Relaxed structures: Ti2Mo3Si4

Films of Ti2Mo3Si4 were cut with (010) or (100) faces. Each has the bulk's composition, and bare surfaces. Indices refer to the conventional cell of the ordered crystal (P21/c). The in-plane lattice was held at the bulk's, and all atoms relaxed.

The (010) surface of Ti2Mo3Si4 (P21/c), 13.2 Å film, relaxed in r2SCAN:
36
Lattice="6.4189 0.0048 0 -2.1588 6.1951 0 0 0 25.1387" pbc="T T F"
Mo -0.16 4.868 6.642
Si 2.004 6.105 6.704
Ti 2.202 1.787 6.849
Si 4.079 3.625 7.066
Si -0.062 2.599 7.58
Mo -2.117 6.152 7.651
Si 0.318 6.106 8.586
Mo 4.288 1.603 8.74
Ti 2.149 4.208 8.72
Mo 1.064 1.637 9.708
Ti -1.154 4.176 9.678
Si 3.452 6.149 10.044
Si 3.233 2.624 10.674
Mo 3.239 0.073 10.959
Si 1.013 3.633 11.123
Si 0.851 0.09 11.75
Ti 5.36 1.929 12.042
Mo 3.214 4.628 12.04
Ti 2.15 1.927 13.096
Mo 0.005 4.626 13.099
Si 4.061 0.093 13.389
Si 4.222 3.635 14.016
Mo 0.029 0.07 14.18
Si 0.024 2.622 14.465
Si 0.242 6.146 15.095
Mo 4.274 1.64 15.431
Ti 2.056 4.178 15.46
Mo 1.079 1.6 16.399
Ti -1.06 4.205 16.419
Si 3.527 6.108 16.553
Mo 1.093 6.155 17.487
Si 3.147 2.601 17.559
Si 0.869 3.622 18.073
Ti 5.412 1.789 18.289
Si -1.205 6.103 18.435
Mo 3.049 4.871 18.497

The (010) surface of Ti2Mo3Si4 (P21/c), 13.2 Å film, relaxed in PBEsol:
36
Lattice="6.3902 -0.0017 0 -2.1553 6.1672 0 0 0 25.1387" pbc="T T F"
Mo -0.161 4.845 6.658
Si 2.001 6.08 6.722
Ti 2.189 1.754 6.878
Si 4.051 3.609 7.09
Si -0.06 2.587 7.601
Mo -2.104 6.127 7.673
Si 0.313 6.063 8.611
Ti 2.132 4.173 8.736
Mo 4.269 1.594 8.752
Mo 1.058 1.627 9.714
Ti -1.158 4.154 9.696
Si 3.423 6.107 10.046
Si 3.222 2.608 10.687
Mo 3.223 0.068 10.967
Si 0.993 3.617 11.124
Si 0.846 0.105 11.756
Ti 5.34 1.931 12.039
Mo 3.187 4.61 12.046
Ti 2.145 1.932 13.1
Mo -0.009 4.611 13.093
Si 4.041 0.104 13.383
Si 4.188 3.616 14.015
Mo 0.028 0.068 14.172
Si 0.027 2.609 14.452
Si 0.228 6.107 15.092
Mo 4.253 1.626 15.425
Ti 2.037 4.153 15.443
Mo 1.073 1.595 16.386
Ti -1.063 4.174 16.403
Si 3.508 6.062 16.528
Si 3.135 2.586 17.538
Mo 1.091 6.127 17.466
Si 0.855 3.61 18.049
Ti 5.384 1.753 18.261
Si -1.194 6.081 18.416
Mo 3.034 4.844 18.481

The (100) surface of Ti2Mo3Si4 (P21/c), 12.3 Å film, relaxed in r2SCAN:
36
Lattice="6.6321 0 0 0 6.419 0 0 0 24.3347" pbc="T T F"
Si 6.548 2.125 6.488
Si 3.4 5.335 6.488
Ti 2.203 1.059 7.335
Ti 1.113 4.268 7.335
Mo 5.486 0.067 7.454
Mo 4.462 3.277 7.454
Si 2.496 3.004 9.016
Si 0.82 6.213 9.016
Si 4.216 1.36 9.052
Mo 0.005 2.18 9.115
Si 5.732 4.57 9.052
Mo 3.311 5.389 9.115
Mo 2.236 1.113 10.642
Mo 1.08 4.322 10.642
Ti 5.501 0.019 10.965
Ti 4.447 3.228 10.965
Si 0.264 2.126 11.68
Si 3.052 5.336 11.68
Si 3.58 1.155 12.654
Si 6.368 4.364 12.654
Ti 1.131 0.052 13.369
Ti 2.185 3.262 13.369
Mo 5.552 2.168 13.693
Mo 4.397 5.378 13.693
Mo 3.321 1.101 15.219
Mo 6.627 4.31 15.219
Si 5.812 0.277 15.318
Si 0.9 1.92 15.283
Si 4.136 3.486 15.318
Si 2.416 5.13 15.283
Mo 1.146 0.004 16.881
Mo 2.17 3.213 16.881
Ti 5.519 2.222 16.999
Ti 4.429 5.431 16.999
Si 3.232 1.155 17.847
Si 0.084 4.365 17.847

The (100) surface of Ti2Mo3Si4 (P21/c), 12.3 Å film, relaxed in PBEsol:
36
Lattice="6.6058 0 0 0 6.3902 0 0 0 24.3347" pbc="T T F"
Si 6.527 2.096 6.518
Si 3.382 5.291 6.518
Ti 2.215 1.049 7.355
Ti 1.088 4.244 7.355
Mo 5.453 0.052 7.477
Mo 4.456 3.247 7.477
Si 2.485 2.987 9.02
Si 0.818 6.182 9.02
Si 4.21 1.344 9.087
Mo 0.012 2.165 9.131
Si 5.699 4.539 9.087
Mo 3.291 5.36 9.131
Mo 2.219 1.101 10.644
Mo 1.084 4.296 10.644
Ti 5.481 0.007 10.988
Ti 4.428 3.202 10.988
Si 0.258 2.109 11.683
Si 3.045 5.304 11.683
Si 3.561 1.157 12.652
Si 6.348 4.352 12.652
Ti 1.125 0.064 13.346
Ti 2.178 3.259 13.346
Mo 5.522 2.165 13.69
Mo 4.387 5.36 13.69
Mo 3.315 1.101 15.203
Si 0.907 1.922 15.248
Mo 6.594 4.296 15.203
Si 2.396 5.117 15.248
Si 5.788 0.279 15.315
Si 4.121 3.474 15.315
Mo 1.153 0.019 16.858
Mo 2.15 3.214 16.858
Ti 5.518 2.217 16.98
Ti 4.391 5.412 16.98
Si 3.224 1.17 17.816
Si 0.079 4.365 17.816
